Relaxed structures: CrB2

One point defect at a time was put into CrB2: B vacancy; Cr vacancy; B interstitial. The perfect cell has 24 atoms. Its lattice was held, and the atoms relaxed.

A neutral B vacancy in CrB2 (P6/mmm), 24-atom cell, spin-polarized, relaxed in PBEsol (GPAW):
{"group": "P-6m2", "cell": {"a": 5.974, "c": 5.768}, "sites": [["B", "1a", 0, 0, 0], ["B", "1b", 0, 0, 0.5], ["B", "1f", "2/3", "1/3", 0.5], ["B", "3j", 0.1668, 0.3336, 0], ["B", "3j", 0.5056, 0.0112, 0], ["B", "3k", 0.1672, 0.3344, 0.5], ["B", "3k", 0.5006, 0.0012, 0.5], ["Cr", "2h", "1/3", "2/3", 0.2467], ["Cr", "6n", 0.3339, 0.1669, 0.2495]]}

A neutral Cr vacancy in CrB2 (P6/mmm), 24-atom cell, spin-polarized, relaxed in PBEsol (GPAW):
{"group": "P6/mmm", "cell": {"a": 5.974, "c": 5.768}, "sites": [["B", "4h", "1/3", "2/3", 0.2533], ["B", "12o", 0.165, 0.3301, 0.2436], ["Cr", "1b", 0, 0, 0.5], ["Cr", "3f", 0, 0.5, 0], ["Cr", "3g", 0, 0.5, 0.5]]}
